Crystal record: Zr3Co4Ge2Si2 (Immm)

The starting structure is a calculated one from the Open Quantum Materials Database.

Method
Our DFT code relaxed the cell in r2SCAN, with our DFT code's soft PAW datasets, plane waves to 500 eV, Gaussian smearing of 0.1 eV. A copy was also relaxed with the hybrid HSE06 (our DFT code), PBEsol (our DFT code) and the machine-learned potential MACE-MPA-0.

Computing times, on virtual CPUs of a shared AMD EPYC server
Method | k-points | One run
r2SCAN (our DFT code) | 9×9×9 | 2.5 min on 1 CPU
PBEsol (our DFT code) | 9×9×9 | 1.8 min on 1 CPU
mBEEF (VASP) | 9×9×9 | not given
r2SCAN+rVV10 (our DFT code) | 9×9×9 | 57 s on 2 CPUs
HSE06 (our DFT code) | 9×9×9 | 54 s on 16 CPUs
HISS (our DFT code) | 9×9×9 | 65 s on 16 CPUs
MACE-MPA-0 | n/a | under 1 s on 1 CPU
One run is the wall time to compute the 11-atom cell from scratch, at fixed geometry with those k-points, plus any analysis of its bands, orbitals and charges, which differs between methods.

The properties listed below are for a state with no moment on Co. HSE06 tends to make a metal's bands too wide and its moments too large, so a GGA is often nearer to measurement. The density of states is a broadened average over interpolated bands, and can be 20% or more from the value at the Fermi level itself.

Structure
The crystal is orthorhombic (Immm). Its primitive cell in POSCAR format:
Zr3Co4Ge2Si2
1.0
-3.7766 0 0
0 6.4961 0
1.8883 -3.2481 -6.4168
Si Co Ge Zr
2 4 2 3
Direct
0.7852 0.7852 0.5705
0.2148 0.2148 0.4295
0.6801 0.9807 0.3602
0.3199 0.0193 0.6398
0.6801 0.3795 0.3602
0.3199 0.6205 0.6398
0.5 0.7003 0
0.5 0.2997 0
0 0 0
0.1308 0.6308 0.2616
0.8692 0.3692 0.7384

Stability
At 0 K, PBEsol finds no imaginary vibration at the zone centre.

Properties
Property | r2SCAN | HSE06 | PBEsol | MACE-MPA-0
Formation energy (eV/atom) | −0.716 | −0.617 | −0.845 | −0.751
Volume per atom (Å³) | 14.31 | 14.15 | 14.08 | 14.71
Bulk modulus (GPa) | 183 | n/a | 187 | 185
Density of states within 0.4 eV of E_F (states/eV per atom) | 0.63 | 0.37 | 0.69 | n/a
Shear modulus (GPa) | 111 | n/a | 107 | 105
Debye temperature from elasticity (K) | 524 | n/a | 514 | 512

It has no band gap in r2SCAN, and the states at the Fermi level are mainly Co d. It has none in HSE06 or HISS either.